Relaxed structures: Ca2GeO4

Biaxial strain was applied to Ca2GeO4 in the (100) plane. Positive strain is tensile. The atoms and the rest of the lattice relaxed, so that the only stress is the imposed one.

Ca2GeO4 (I4/mmm), unstable to distortion according to a learned potential, relaxed in SCAN (VASP):
{"group": "I4/mmm", "cell": {"a": 3.739, "c": 11.727}, "sites": [["Ca", "4e", 0, 0, 0.3543], ["Ge", "2a", 0, 0, 0], ["O", "4c", 0, 0.5, 0], ["O", "4e", 0, 0, 0.1618]]}

Ca2GeO4 (I4/mmm), -0.75% biaxial strain in the (100) plane, relaxed in HSE06 (VASP):
{"group": "Immm", "cell": {"a": 3.705, "b": 3.752, "c": 11.634}, "sites": [["Ca", "4i", 0, 0, 0.3544], ["Ge", "2a", 0, 0, 0], ["O", "2b", 0, 0.5, 0.5], ["O", "2d", 0, 0.5, 0], ["O", "4i", 0, 0, 0.1613]]}

Ca2GeO4 (I4/mmm), -0.75% biaxial strain in the (100) plane, relaxed in PBEsol (VASP):
{"group": "Immm", "cell": {"a": 3.711, "b": 3.758, "c": 11.575}, "sites": [["Ca", "4i", 0, 0, 0.3545], ["Ge", "2a", 0, 0, 0], ["O", "2b", 0, 0.5, 0.5], ["O", "2d", 0, 0.5, 0], ["O", "4i", 0, 0, 0.1627]]}

Ca2GeO4 (I4/mmm), -0.75% biaxial strain in the (100) plane, relaxed in r2SCAN (VASP):
{"group": "Immm", "cell": {"a": 3.708, "b": 3.754, "c": 11.664}, "sites": [["Ca", "4i", 0, 0, 0.3545], ["Ge", "2a", 0, 0, 0], ["O", "2b", 0, 0.5, 0.5], ["O", "2d", 0, 0.5, 0], ["O", "4i", 0, 0, 0.1616]]}

Ca2GeO4 (I4/mmm), +0.75% biaxial strain in the (100) plane, relaxed in HSE06 (VASP):
{"group": "Immm", "cell": {"a": 3.715, "b": 3.761, "c": 11.81}, "sites": [["Ca", "4i", 0, 0, 0.3542], ["Ge", "2a", 0, 0, 0], ["O", "2b", 0, 0.5, 0.5], ["O", "2d", 0, 0.5, 0], ["O", "4i", 0, 0, 0.1604]]}

Ca2GeO4 (I4/mmm), +0.75% biaxial strain in the (100) plane, relaxed in PBEsol (VASP):
{"group": "Immm", "cell": {"a": 3.722, "b": 3.767, "c": 11.75}, "sites": [["Ca", "4i", 0, 0, 0.3542], ["Ge", "2a", 0, 0, 0], ["O", "2b", 0, 0.5, 0.5], ["O", "2d", 0, 0.5, 0], ["O", "4i", 0, 0, 0.1618]]}

Ca2GeO4 (I4/mmm), +0.75% biaxial strain in the (100) plane, relaxed in r2SCAN (VASP):
{"group": "Immm", "cell": {"a": 3.719, "b": 3.764, "c": 11.84}, "sites": [["Ca", "4i", 0, 0, 0.3543], ["Ge", "2a", 0, 0, 0], ["O", "2b", 0, 0.5, 0.5], ["O", "2d", 0, 0.5, 0], ["O", "4i", 0, 0, 0.1607]]}

Ca2GeO4 (I4/mmm), +1.5% biaxial strain in the (100) plane, relaxed in HSE06 (VASP):
{"group": "Immm", "cell": {"a": 3.698, "b": 3.789, "c": 11.898}, "sites": [["Ca", "4i", 0, 0, 0.3542], ["Ge", "2a", 0, 0, 0], ["O", "2b", 0, 0.5, 0.5], ["O", "2d", 0, 0.5, 0], ["O", "4i", 0, 0, 0.1599]]}

Ca2GeO4 (I4/mmm), +1.5% biaxial strain in the (100) plane, relaxed in PBEsol (VASP):
{"group": "Immm", "cell": {"a": 3.705, "b": 3.795, "c": 11.838}, "sites": [["Ca", "4i", 0, 0, 0.3541], ["Ge", "2a", 0, 0, 0], ["O", "2b", 0, 0.5, 0.5], ["O", "2d", 0, 0.5, 0], ["O", "4i", 0, 0, 0.1614]]}

Ca2GeO4 (I4/mmm), +1.5% biaxial strain in the (100) plane, relaxed in r2SCAN (VASP):
{"group": "Immm", "cell": {"a": 3.702, "b": 3.792, "c": 11.928}, "sites": [["Ca", "4i", 0, 0, 0.3542], ["Ge", "2a", 0, 0, 0], ["O", "2b", 0, 0.5, 0.5], ["O", "2d", 0, 0.5, 0], ["O", "4i", 0, 0, 0.1603]]}

Ca2GeO4 (I4/mmm), +1.5% biaxial strain in the (100) plane, relaxed in SCAN (VASP):
{"group": "Immm", "cell": {"a": 3.707, "b": 3.795, "c": 11.902}, "sites": [["Ca", "4i", 0, 0, 0.3542], ["Ge", "2a", 0, 0, 0], ["O", "2b", 0, 0.5, 0.5], ["O", "2d", 0, 0.5, 0], ["O", "4i", 0, 0, 0.1609]]}

Ca2GeO4 (I4/mmm), +1.5% biaxial strain in the (100) plane, other dimensions held, relaxed in HSE06 (VASP):
{"group": "Immm", "cell": {"a": 3.733, "b": 3.789, "c": 11.898}, "sites": [["Ca", "4i", 0, 0, 0.3545], ["Ge", "2a", 0, 0, 0], ["O", "2b", 0, 0.5, 0.5], ["O", "2d", 0, 0.5, 0], ["O", "4i", 0, 0, 0.1597]]}

Ca2GeO4 (I4/mmm), +1.5% biaxial strain in the (100) plane, other dimensions held, relaxed in PBEsol (VASP):
{"group": "Immm", "cell": {"a": 3.739, "b": 3.795, "c": 11.838}, "sites": [["Ca", "4i", 0, 0, 0.3544], ["Ge", "2a", 0, 0, 0], ["O", "2b", 0, 0.5, 0.5], ["O", "2d", 0, 0.5, 0], ["O", "4i", 0, 0, 0.1612]]}

Ca2GeO4 (I4/mmm), +1.5% biaxial strain in the (100) plane, other dimensions held, relaxed in r2SCAN (VASP):
{"group": "Immm", "cell": {"a": 3.736, "b": 3.792, "c": 11.928}, "sites": [["Ca", "4i", 0, 0, 0.3545], ["Ge", "2a", 0, 0, 0], ["O", "2b", 0, 0.5, 0.5], ["O", "2d", 0, 0.5, 0], ["O", "4i", 0, 0, 0.1601]]}
